Relaxed structures: CaMg2Cu4

Films of CaMg2Cu4 with (100) faces were cut to different thicknesses. Each has the bulk's composition, and bare surfaces. Indices refer to the conventional cell of the ordered crystal (I4/mmm). The in-plane lattice was held at the bulk's, and all atoms relaxed.

The (100) surface of CaMg2Cu4 (I4/mmm), 6.6 Å film, relaxed in r2SCAN:
14
Lattice="6.6012 0 0 0 5.4057 0 0 0 18.7089" pbc="T T F"
Cu 2.116 0 6.696
Cu 4.485 0 6.696
Ca 3.301 2.703 7.524
Mg 0 1.34 7.742
Mg 0 4.066 7.742
Cu 2.035 0 9.047
Cu 4.566 0 9.047
Cu 1.265 2.703 9.662
Cu 5.336 2.703 9.662
Mg 3.301 1.363 10.967
Mg 3.301 4.042 10.967
Ca 0 0 11.185
Cu 1.184 2.703 12.013
Cu 5.417 2.703 12.013

The (100) surface of CaMg2Cu4 (I4/mmm), 6.6 Å film, relaxed in PBEsol:
14
Lattice="6.5691 0 0 0 5.3513 0 0 0 18.7089" pbc="T T F"
Cu 2.104 0 6.698
Cu 4.466 0 6.698
Ca 3.285 2.676 7.543
Mg 0 1.328 7.733
Mg 0 4.023 7.733
Cu 2.024 0 9.051
Cu 4.545 0 9.051
Cu 1.26 2.676 9.657
Cu 5.309 2.676 9.657
Mg 3.285 1.348 10.976
Mg 3.285 4.004 10.976
Ca 0 0 11.166
Cu 1.181 2.676 12.011
Cu 5.388 2.676 12.011

The (100) surface of CaMg2Cu4 (I4/mmm), 9.9 Å film, relaxed in r2SCAN:
21
Lattice="6.6012 0 0 0 5.4057 0 0 0 21.9934" pbc="T T F"
Cu 2.105 0 6.638
Cu 4.496 0 6.638
Ca 3.301 2.703 7.646
Mg 0 1.336 7.763
Mg 0 4.07 7.763
Cu 2.07 0 8.974
Cu 4.532 0 8.974
Cu 1.227 2.703 9.777
Cu 5.375 2.703 9.777
Ca 0 0 10.997
Mg 3.301 1.351 10.997
Mg 3.301 4.054 10.997
Cu 1.227 2.703 12.216
Cu 5.375 2.703 12.216
Cu 2.07 0 13.019
Cu 4.532 0 13.019
Mg 0 1.336 14.231
Mg 0 4.07 14.231
Ca 3.301 2.703 14.347
Cu 2.105 0 15.355
Cu 4.496 0 15.355

The (100) surface of CaMg2Cu4 (I4/mmm), 9.9 Å film, relaxed in PBEsol:
21
Lattice="6.5691 0 0 0 5.3513 0 0 0 21.9934" pbc="T T F"
Cu 2.092 0 6.652
Cu 4.477 0 6.652
Ca 3.285 2.676 7.666
Mg 0 1.325 7.765
Mg 0 4.026 7.765
Cu 2.055 0 8.99
Cu 4.514 0 8.99
Cu 1.225 2.676 9.776
Cu 5.344 2.676 9.776
Ca 0 0 10.997
Mg 3.285 1.339 10.997
Mg 3.285 4.012 10.997
Cu 1.225 2.676 12.217
Cu 5.344 2.676 12.217
Cu 2.055 0 13.004
Cu 4.514 0 13.004
Mg 0 1.325 14.228
Mg 0 4.026 14.228
Ca 3.285 2.676 14.327
Cu 2.092 0 15.342
Cu 4.477 0 15.342

The (100) surface of CaMg2Cu4 (I4/mmm), 13.1 Å film, relaxed in r2SCAN:
28
Lattice="6.6012 0 0 0 5.4057 0 0 0 25.2779" pbc="T T F"
Cu 2.105 0 6.649
Cu 4.496 0 6.649
Ca 3.301 2.703 7.642
Mg 0 1.327 7.78
Mg 0 4.078 7.78
Cu 2.068 0 8.987
Cu 4.533 0 8.987
Cu 1.233 2.703 9.751
Cu 5.369 2.703 9.751
Mg 3.301 1.35 11.004
Mg 3.301 4.056 11.004
Ca 0 0 11.053
Cu 1.205 2.703 12.176
Cu 5.396 2.703 12.176
Cu 2.096 0 13.101
Cu 4.505 0 13.101
Ca 3.301 2.703 14.225
Mg 0 1.353 14.274
Mg 0 4.053 14.274
Cu 2.068 0 15.527
Cu 4.533 0 15.527
Cu 1.233 2.703 16.291
Cu 5.368 2.703 16.291
Mg 3.301 1.376 17.498
Mg 3.301 4.03 17.498
Ca 0 0 17.636
Cu 1.196 2.703 18.629
Cu 5.405 2.703 18.629

The (100) surface of CaMg2Cu4 (I4/mmm), 13.1 Å film, relaxed in PBEsol:
28
Lattice="6.5691 0 0 0 5.3513 0 0 0 25.2779" pbc="T T F"
Cu 2.092 0 6.67
Cu 4.477 0 6.67
Ca 3.285 2.676 7.671
Mg 0 1.317 7.788
Mg 0 4.034 7.788
Cu 2.053 0 9.01
Cu 4.516 0 9.01
Cu 1.23 2.676 9.761
Cu 5.34 2.676 9.761
Mg 3.285 1.337 11.015
Mg 3.285 4.014 11.015
Ca 0 0 11.056
Cu 1.204 2.676 12.185
Cu 5.365 2.676 12.185
Cu 2.08 0 13.093
Cu 4.489 0 13.093
Ca 3.285 2.676 14.221
Mg 0 1.338 14.263
Mg 0 4.013 14.263
Cu 2.055 0 15.517
Cu 4.514 0 15.517
Cu 1.231 2.676 16.268
Cu 5.338 2.676 16.268
Mg 3.285 1.359 17.49
Mg 3.285 3.993 17.49
Ca 0 0 17.607
Cu 1.192 2.676 18.608
Cu 5.377 2.676 18.608

The (100) surface of CaMg2Cu4 (I4/mmm), 16.4 Å film, relaxed in r2SCAN:
35
Lattice="6.6012 0 0 0 5.4057 0 0 0 28.5624" pbc="T T F"
Cu 2.106 0 6.611
Cu 4.495 0 6.611
Ca 3.301 2.703 7.595
Mg 0 1.327 7.745
Mg 0 4.079 7.745
Cu 2.071 0 8.954
Cu 4.531 0 8.954
Cu 1.233 2.703 9.726
Cu 5.368 2.703 9.726
Ca 0 0 11.025
Mg 3.301 1.351 10.985
Mg 3.301 4.054 10.985
Cu 1.208 2.703 12.163
Cu 5.393 2.703 12.163
Cu 2.091 0 13.073
Cu 4.51 0 13.073
Mg 0 1.355 14.281
Ca 3.301 2.703 14.281
Mg 0 4.05 14.281
Cu 2.091 0 15.489
Cu 4.51 0 15.489
Cu 1.208 2.703 16.399
Cu 5.393 2.703 16.399
Ca 0 0 17.538
Mg 3.301 1.351 17.577
Mg 3.301 4.054 17.577
Cu 1.233 2.703 18.837
Cu 5.368 2.703 18.837
Cu 2.071 0 19.608
Cu 4.531 0 19.608
Mg 0 1.327 20.818
Mg 0 4.079 20.818
Ca 3.301 2.703 20.967
Cu 2.106 0 21.952
Cu 4.495 0 21.952

The (100) surface of CaMg2Cu4 (I4/mmm), 16.4 Å film, relaxed in PBEsol:
35
Lattice="6.5691 0 0 0 5.3513 0 0 0 28.5624" pbc="T T F"
Cu 2.093 0 6.641
Cu 4.476 0 6.641
Ca 3.285 2.676 7.634
Mg 0 1.317 7.763
Mg 0 4.035 7.763
Cu 2.056 0 8.986
Cu 4.513 0 8.986
Cu 1.23 2.676 9.744
Cu 5.339 2.676 9.744
Ca 0 0 11.039
Mg 3.285 1.338 11.005
Mg 3.285 4.013 11.005
Cu 1.208 2.676 12.181
Cu 5.361 2.676 12.181
Cu 2.076 0 13.074
Cu 4.493 0 13.074
Mg 0 1.341 14.281
Ca 3.285 2.676 14.281
Mg 0 4.01 14.281
Cu 2.076 0 15.488
Cu 4.493 0 15.488
Cu 1.208 2.676 16.382
Cu 5.361 2.676 16.382
Ca 0 0 17.523
Mg 3.285 1.338 17.558
Mg 3.285 4.013 17.558
Cu 1.23 2.676 18.818
Cu 5.339 2.676 18.818
Cu 2.056 0 19.576
Cu 4.513 0 19.576
Mg 0 1.317 20.8
Mg 0 4.035 20.8
Ca 3.285 2.676 20.929
Cu 2.093 0 21.922
Cu 4.476 0 21.922
